Relaxed structures: MgSc2Br6

One point defect at a time was put into MgSc2Br6: Sc vacancy; Sc interstitial. The perfect cell has 27 atoms. Its lattice was held, and the atoms relaxed.

MgSc2Br6 (C2/m), relaxed in r2SCAN+rVV10:
{"group": "C2/m", "cell": {"a": 14.393, "b": 3.749, "c": 9.176, "beta": 106.6}, "sites": [["Br", "4i", 0.0332, 0, 0.3025], ["Br", "4i", 0.135, 0.5, 0.0348], ["Br", "4i", 0.1872, 0.5, 0.6483], ["Mg", "2a", 0, 0, 0], ["Sc", "4i", 0.1789, 0.5, 0.3533]]}

A neutral Sc vacancy in MgSc2Br6 (C2/m), 27-atom cell, relaxed in r2SCAN+D3(BJ):
26
Lattice="7.181 -5.6266 0.6222 7.181 5.6266 0.6222 -3.3881 0 8.5352" pbc="T T T"
Mg 7.172 -1.876 0.629
Br 8.953 -3.768 1.09
Br 8.953 0.017 1.09
Br 9.047 3.751 1.07
Br -0.555 -0.004 2.627
Sc 1.329 -1.876 3.108
Sc 1.32 1.874 3.18
Br 6.626 1.88 3.25
Br 6.584 -1.876 3.253
Br 3.273 -0.001 3.447
Sc 8.501 0.001 3.803
Br 10.327 -1.876 4.087
Br 10.454 1.876 4.069
Br 0.67 -1.876 5.72
Br 0.601 1.877 5.696
Sc 2.509 0.125 6.034
Br 7.782 -0.002 6.318
Br 4.327 -1.876 6.543
Br 4.394 1.84 6.548
Sc 9.69 1.75 6.657
Br 11.575 0.035 7.17
Br 1.945 -3.743 8.713
Br 1.945 -0.008 8.713
Br 1.958 3.751 8.833
Mg 3.737 1.953 9.053
Mg 3.737 5.549 9.053

A neutral Sc vacancy in MgSc2Br6 (C2/m), 27-atom cell, relaxed in rVV10:
26
Lattice="7.1533 -5.6923 0.6765 7.1533 5.6923 0.6765 -3.3151 0 8.5876" pbc="T T T"
Mg 7.152 -1.897 0.68
Br 9.04 3.795 1.134
Br 8.951 -3.813 1.154
Br 8.951 0.018 1.154
Br -0.559 -0.002 2.664
Sc 1.342 -1.897 3.153
Sc 1.338 1.906 3.222
Br 6.55 -1.897 3.342
Br 6.594 1.899 3.34
Br 3.305 0.002 3.483
Sc 8.491 -0.009 3.899
Br 10.34 -1.897 4.195
Br 10.458 1.895 4.159
Br 0.669 -1.897 5.791
Br 0.616 1.907 5.767
Sc 2.538 0.124 6.103
Br 7.769 -0.01 6.443
Br 4.382 -1.897 6.615
Br 4.441 1.866 6.615
Sc 9.691 1.773 6.78
Br 11.594 0.032 7.291
Br 1.968 -3.786 8.812
Br 1.968 -0.009 8.812
Br 1.978 3.795 8.929
Mg 3.779 1.98 9.148
Mg 3.779 5.61 9.148

A neutral Sc vacancy in MgSc2Br6 (C2/m), 27-atom cell, relaxed in r2SCAN+rVV10:
26
Lattice="7.169 -5.6242 0.6267 7.169 5.6242 0.6267 -3.3768 0 8.532" pbc="T T T"
Mg 7.161 -1.875 0.634
Br 8.944 -3.767 1.095
Br 8.944 0.017 1.095
Br 9.036 3.749 1.075
Br -0.558 -0.004 2.628
Sc 1.328 -1.875 3.11
Sc 1.319 1.874 3.18
Br 6.57 -1.875 3.259
Br 6.611 1.879 3.255
Br 3.273 0 3.447
Sc 8.488 0 3.807
Br 10.317 -1.875 4.096
Br 10.442 1.875 4.074
Br 0.666 -1.875 5.721
Br 0.601 1.878 5.697
Sc 2.509 0.123 6.035
Br 7.77 -0.003 6.324
Br 4.33 -1.875 6.543
Br 4.394 1.84 6.547
Sc 9.678 1.752 6.662
Br 11.563 0.034 7.174
Br 1.942 -3.74 8.714
Br 1.942 -0.009 8.714
Br 1.954 3.749 8.832
Mg 3.736 1.952 9.054
Mg 3.736 5.546 9.054

A neutral Sc interstitial in MgSc2Br6 (C2/m), 27-atom cell, relaxed in r2SCAN+D3(BJ):
28
Lattice="7.181 -5.6266 0.6222 7.181 5.6266 0.6222 -3.3881 0 8.5352" pbc="T T T"
Mg 0.002 -0.005 0.018
Mg 7.183 -1.871 0.64
Br 9.096 -3.751 1.024
Br 9.008 -0.039 1.103
Br 9.008 3.79 1.103
Sc 4.243 1.876 1.856
Br -0.517 0.067 2.585
Br 6.664 -1.943 3.208
Br 6.655 1.876 3.204
Sc 1.375 -1.737 3.338
Sc 1.502 1.876 3.257
Br 3.47 -0.079 3.388
Br 10.651 -1.796 4.01
Sc 8.556 -0.138 3.96
Br 10.345 1.876 3.993
Br 0.347 -1.921 5.808
Sc 2.349 -0.146 5.806
Br 0.548 1.876 5.768
Sc 9.53 -1.729 6.429
Br 7.528 0.046 6.431
Br 4.229 1.876 6.478
Sc 9.548 1.876 6.525
Br 4.302 -1.899 6.597
Br 11.483 0.023 7.219
Br 1.998 -3.751 8.734
Br 1.939 -0.005 8.68
Br 1.939 3.756 8.68
Mg 3.982 1.876 9.04

A neutral Sc interstitial in MgSc2Br6 (C2/m), 27-atom cell, relaxed in rVV10:
28
Lattice="7.1533 -5.6923 0.6765 7.1533 5.6923 0.6765 -3.3151 0 8.5876" pbc="T T T"
Mg -0.006 0 0.017
Mg 7.147 -1.897 0.693
Br 9.072 -3.795 1.094
Br 9.005 -0.038 1.171
Br 9.005 3.833 1.171
Sc 4.271 1.897 1.891
Br -0.516 0.051 2.624
Br 6.637 -1.948 3.3
Sc 1.498 1.897 3.32
Br 6.637 1.897 3.336
Sc 1.387 -1.804 3.364
Br 3.482 -0.102 3.425
Sc 8.54 -0.094 4.04
Br 10.636 -1.795 4.102
Br 10.401 1.897 4.097
Br 0.477 1.897 5.839
Br 0.398 -1.909 5.882
Sc 2.382 -0.052 5.877
Sc 9.536 -1.846 6.554
Br 7.552 0.011 6.558
Br 4.319 1.897 6.553
Br 4.324 -1.904 6.657
Sc 9.534 1.897 6.652
Br 11.478 0.007 7.333
Br 1.959 -0.017 8.747
Br 1.959 3.812 8.747
Br 2.008 -3.795 8.833
Mg 4.058 1.897 9.141

A neutral Sc interstitial in MgSc2Br6 (C2/m), 27-atom cell, relaxed in r2SCAN+rVV10:
28
Lattice="7.169 -5.6242 0.6267 7.169 5.6242 0.6267 -3.3768 0 8.532" pbc="T T T"
Mg 0.002 -0.004 0.02
Mg 7.171 -1.871 0.646
Br 9.086 -3.749 1.03
Br 8.998 -0.039 1.109
Br 8.998 3.788 1.109
Sc 4.243 1.875 1.865
Br -0.52 0.066 2.591
Br 6.649 -1.941 3.218
Br 6.646 1.875 3.214
Sc 1.373 -1.745 3.34
Sc 1.497 1.875 3.256
Br 3.464 -0.085 3.385
Br 10.633 -1.789 4.012
Sc 8.542 -0.129 3.967
Br 10.34 1.875 3.994
Br 0.34 -1.921 5.813
Sc 2.349 -0.158 5.81
Br 0.558 1.875 5.773
Sc 9.518 -1.717 6.437
Br 7.509 0.047 6.439
Br 4.227 1.875 6.467
Sc 9.534 1.875 6.522
Br 4.306 -1.901 6.597
Br 11.475 0.026 7.224
Br 1.994 -3.749 8.733
Br 1.937 -0.007 8.678
Br 1.937 3.756 8.678
Mg 3.986 1.875 9.033
